Relaxed structures: UO2

In UO2, one O atom in 16 was replaced by H, N or Cl. All runs used one cell of 24 atoms, in which the atoms and the lattice relaxed.

UO2 (Fm-3m), spin-polarized, relaxed in PBEsol+U (our DFT code):
{"group": "Fm-3m", "cell": {"a": 5.442}, "sites": [["O", "8c", 0.25, 0.25, 0.25], ["U", "4b", 0, 0, 0.5]]}

H substituting for O in UO2 (Fm-3m), 1 in 16, spin-polarized, relaxed in PBEsol (our DFT code):
{"group": "F-43m", "cell": {"a": 10.712}, "sites": [["H", "4d", 0.25, 0.25, 0.75], ["O", "4a", 0, 0, 0], ["O", "4b", 0, 0, 0.5], ["O", "4c", 0.25, 0.25, 0.25], ["O", "24f", 0, 0, 0.25], ["O", "24g", 0.0057, 0.25, 0.75], ["U", "16e", 0.1234, 0.1234, 0.8766], ["U", "16e", 0.1248, 0.1248, 0.3752]]}

N substituting for O in UO2 (Fm-3m), 1 in 16, spin-polarized, relaxed in PBEsol (our DFT code):
{"group": "F-43m", "cell": {"a": 10.691}, "sites": [["N", "4c", 0.25, 0.25, 0.25], ["O", "4a", 0, 0, 0], ["O", "4b", 0, 0, 0.5], ["O", "4d", 0.25, 0.25, 0.75], ["O", "24f", 0, 0, 0.2509], ["O", "24g", 0.0021, 0.25, 0.75], ["U", "16e", 0.1249, 0.1249, 0.6249], ["U", "16e", 0.127, 0.127, 0.127]]}

N substituting for O in UO2 (Fm-3m), 1 in 16, spin-polarized, relaxed in PBEsol+U (our DFT code) (doubtful: the cells may be in different spin or electronic states, so their differences needn't come from the stated change):
{"group": "F-43m", "cell": {"a": 10.88}, "sites": [["N", "4a", 0, 0, 0], ["O", "4b", 0, 0, 0.5], ["O", "4c", 0.25, 0.25, 0.25], ["O", "4d", 0.25, 0.25, 0.75], ["O", "24f", 0, 0, 0.2564], ["O", "24g", 0.0051, 0.25, 0.75], ["U", "16e", 0.1229, 0.1229, 0.1229], ["U", "16e", 0.125, 0.125, 0.625]]}

Cl substituting for O in UO2 (Fm-3m), 1 in 16, spin-polarized, relaxed in PBEsol (our DFT code):
{"group": "F-43m", "cell": {"a": 10.878}, "sites": [["Cl", "4d", 0.25, 0.25, 0.75], ["O", "4a", 0, 0, 0], ["O", "4b", 0, 0, 0.5], ["O", "4c", 0.25, 0.25, 0.25], ["O", "24f", 0, 0, 0.2466], ["O", "24g", 0.003, 0.25, 0.25], ["U", "16e", 0.1171, 0.1171, 0.8829], ["U", "16e", 0.1262, 0.1262, 0.3738]]}

Cl substituting for O in UO2 (Fm-3m), 1 in 16, spin-polarized, relaxed in PBEsol+U (our DFT code) (doubtful: the cells may be in different spin or electronic states, so their differences needn't come from the stated change):
{"group": "F-43m", "cell": {"a": 11.105}, "sites": [["Cl", "4d", 0.25, 0.25, 0.75], ["O", "4a", 0, 0, 0], ["O", "4b", 0, 0, 0.5], ["O", "4c", 0.25, 0.25, 0.25], ["O", "24f", 0, 0, 0.2461], ["O", "24g", 0.0038, 0.25, 0.25], ["U", "16e", 0.1168, 0.1168, 0.8832], ["U", "16e", 0.1264, 0.1264, 0.3736]]}

Cl substituting for O in UO2 (Fm-3m), 1 in 16, spin-polarized, relaxed in r2SCAN (VASP) (doubtful: the cells may be in different spin or electronic states, so their differences needn't come from the stated change):
{"group": "F-43m", "cell": {"a": 11.074}, "sites": [["Cl", "4d", 0.25, 0.25, 0.75], ["O", "4a", 0, 0, 0], ["O", "4b", 0, 0, 0.5], ["O", "4c", 0.25, 0.25, 0.25], ["O", "24f", 0, 0, 0.2439], ["O", "24g", 0.003, 0.25, 0.25], ["U", "16e", 0.1171, 0.1171, 0.8829], ["U", "16e", 0.1262, 0.1262, 0.3738]]}
